Relaxed structures: WRu2Zn

In WRu2Zn, every W atom was replaced by V, Mn, Nb or Mo. Each began in the structure of WRu2Zn, and the atoms and the lattice relaxed within its symmetry.

WRu2Zn (Fm-3m), relaxed in r2SCAN (our DFT code):
{"group": "Fm-3m", "cell": {"a": 6.077}, "sites": [["Ru", "8c", 0.25, 0.25, 0.25], ["W", "4a", 0, 0, 0], ["Zn", "4b", 0, 0, 0.5]]}

WRu2Zn (Fm-3m), relaxed in PBEsol (our DFT code):
{"group": "Fm-3m", "cell": {"a": 6.053}, "sites": [["Ru", "8c", 0.25, 0.25, 0.25], ["W", "4a", 0, 0, 0], ["Zn", "4b", 0, 0, 0.5]]}

WRu2Zn (Fm-3m), relaxed in AM05 (VASP):
{"group": "Fm-3m", "cell": {"a": 6.031}, "sites": [["Ru", "8c", 0.25, 0.25, 0.25], ["W", "4a", 0, 0, 0], ["Zn", "4b", 0, 0, 0.5]]}

WRu2Zn (Fm-3m), relaxed in vdW-DF3-opt1 (Quantum ESPRESSO):
{"group": "Fm-3m", "cell": {"a": 6.068}, "sites": [["Ru", "8c", 0.25, 0.25, 0.25], ["W", "4a", 0, 0, 0], ["Zn", "4b", 0, 0, 0.5]]}

WRu2Zn (Fm-3m), relaxed in SCAN (VASP):
{"group": "Fm-3m", "cell": {"a": 6.056}, "sites": [["Ru", "8c", 0.25, 0.25, 0.25], ["W", "4a", 0, 0, 0], ["Zn", "4b", 0, 0, 0.5]]}

WRu2Zn (Fm-3m), relaxed in HSE06 (our DFT code):
{"group": "Fm-3m", "cell": {"a": 6.061}, "sites": [["Ru", "8c", 0.25, 0.25, 0.25], ["W", "4a", 0, 0, 0], ["Zn", "4b", 0, 0, 0.5]]}

WRu2Zn (Fm-3m), relaxed in HSEsol (our DFT code):
{"group": "Fm-3m", "cell": {"a": 6.02}, "sites": [["Ru", "8c", 0.25, 0.25, 0.25], ["W", "4a", 0, 0, 0], ["Zn", "4b", 0, 0, 0.5]]}

VRu2Zn (Fm-3m), relaxed in SCAN (VASP):
{"group": "Fm-3m", "cell": {"a": 5.945}, "sites": [["Ru", "8c", 0.25, 0.25, 0.25], ["V", "4a", 0, 0, 0], ["Zn", "4b", 0, 0, 0.5]]}

VRu2Zn (Fm-3m), relaxed in HSE06 (our DFT code):
{"group": "Fm-3m", "cell": {"a": 5.943}, "sites": [["Ru", "8c", 0.25, 0.25, 0.25], ["V", "4a", 0, 0, 0], ["Zn", "4b", 0, 0, 0.5]]}

VRu2Zn (Fm-3m), relaxed in HSEsol (our DFT code):
{"group": "Fm-3m", "cell": {"a": 5.898}, "sites": [["Ru", "8c", 0.25, 0.25, 0.25], ["V", "4a", 0, 0, 0], ["Zn", "4b", 0, 0, 0.5]]}

MnRu2Zn (Fm-3m), spin-polarized, not the ground state, relaxed in PBEsol (our DFT code):
{"group": "Fm-3m", "cell": {"a": 5.897}, "sites": [["Mn", "4a", 0, 0, 0], ["Ru", "8c", 0.25, 0.25, 0.25], ["Zn", "4b", 0, 0, 0.5]]}

MnRu2Zn (Fm-3m), spin-polarized, not the ground state, relaxed in SCAN (VASP) (doubtful):
{"group": "Fm-3m", "cell": {"a": 5.941}, "sites": [["Mn", "4a", 0, 0, 0], ["Ru", "8c", 0.25, 0.25, 0.25], ["Zn", "4b", 0, 0, 0.5]]}

NbRu2Zn (Fm-3m), relaxed in r2SCAN (our DFT code):
{"group": "Fm-3m", "cell": {"a": 6.145}, "sites": [["Nb", "4a", 0, 0, 0], ["Ru", "8c", 0.25, 0.25, 0.25], ["Zn", "4b", 0, 0, 0.5]]}

NbRu2Zn (Fm-3m), relaxed in SCAN (VASP):
{"group": "Fm-3m", "cell": {"a": 6.127}, "sites": [["Nb", "4a", 0, 0, 0], ["Ru", "8c", 0.25, 0.25, 0.25], ["Zn", "4b", 0, 0, 0.5]]}

NbRu2Zn (Fm-3m), relaxed in HSEsol (our DFT code):
{"group": "Fm-3m", "cell": {"a": 6.082}, "sites": [["Nb", "4a", 0, 0, 0], ["Ru", "8c", 0.25, 0.25, 0.25], ["Zn", "4b", 0, 0, 0.5]]}

MoRu2Zn (Fm-3m), relaxed in PBEsol (our DFT code):
{"group": "Fm-3m", "cell": {"a": 6.043}, "sites": [["Mo", "4a", 0, 0, 0], ["Ru", "8c", 0.25, 0.25, 0.25], ["Zn", "4b", 0, 0, 0.5]]}

MoRu2Zn (Fm-3m), relaxed in AM05 (VASP):
{"group": "Fm-3m", "cell": {"a": 6.031}, "sites": [["Mo", "4a", 0, 0, 0], ["Ru", "8c", 0.25, 0.25, 0.25], ["Zn", "4b", 0, 0, 0.5]]}

MoRu2Zn (Fm-3m), relaxed in vdW-DF3-opt1 (Quantum ESPRESSO):
{"group": "Fm-3m", "cell": {"a": 6.058}, "sites": [["Mo", "4a", 0, 0, 0], ["Ru", "8c", 0.25, 0.25, 0.25], ["Zn", "4b", 0, 0, 0.5]]}

MoRu2Zn (Fm-3m), relaxed in SCAN (VASP):
{"group": "Fm-3m", "cell": {"a": 6.057}, "sites": [["Mo", "4a", 0, 0, 0], ["Ru", "8c", 0.25, 0.25, 0.25], ["Zn", "4b", 0, 0, 0.5]]}

MoRu2Zn (Fm-3m), relaxed in HSE06 (our DFT code):
{"group": "Fm-3m", "cell": {"a": 6.05}, "sites": [["Mo", "4a", 0, 0, 0], ["Ru", "8c", 0.25, 0.25, 0.25], ["Zn", "4b", 0, 0, 0.5]]}

MoRu2Zn (Fm-3m), relaxed in HSEsol (our DFT code):
{"group": "Fm-3m", "cell": {"a": 6.008}, "sites": [["Mo", "4a", 0, 0, 0], ["Ru", "8c", 0.25, 0.25, 0.25], ["Zn", "4b", 0, 0, 0.5]]}

NbRu2Zn (Fm-3m), held on the lattice of WRu2Zn, relaxed in r2SCAN (our DFT code):
{"group": "Fm-3m", "cell": {"a": 6.077}, "sites": [["Nb", "4a", 0, 0, 0], ["Ru", "8c", 0.25, 0.25, 0.25], ["Zn", "4b", 0, 0, 0.5]]}

NbRu2Zn (Fm-3m), held on the lattice of WRu2Zn, relaxed in PBEsol (our DFT code):
{"group": "Fm-3m", "cell": {"a": 6.053}, "sites": [["Nb", "4a", 0, 0, 0], ["Ru", "8c", 0.25, 0.25, 0.25], ["Zn", "4b", 0, 0, 0.5]]}

NbRu2Zn (Fm-3m), held on the lattice of WRu2Zn, relaxed in SCAN (VASP):
{"group": "Fm-3m", "cell": {"a": 6.056}, "sites": [["Nb", "4a", 0, 0, 0], ["Ru", "8c", 0.25, 0.25, 0.25], ["Zn", "4b", 0, 0, 0.5]]}

NbRu2Zn (Fm-3m), held on the lattice of WRu2Zn, relaxed in HSE06 (our DFT code):
{"group": "Fm-3m", "cell": {"a": 6.061}, "sites": [["Nb", "4a", 0, 0, 0], ["Ru", "8c", 0.25, 0.25, 0.25], ["Zn", "4b", 0, 0, 0.5]]}

NbRu2Zn (Fm-3m), held on the lattice of WRu2Zn, relaxed in HSEsol (our DFT code):
{"group": "Fm-3m", "cell": {"a": 6.02}, "sites": [["Nb", "4a", 0, 0, 0], ["Ru", "8c", 0.25, 0.25, 0.25], ["Zn", "4b", 0, 0, 0.5]]}
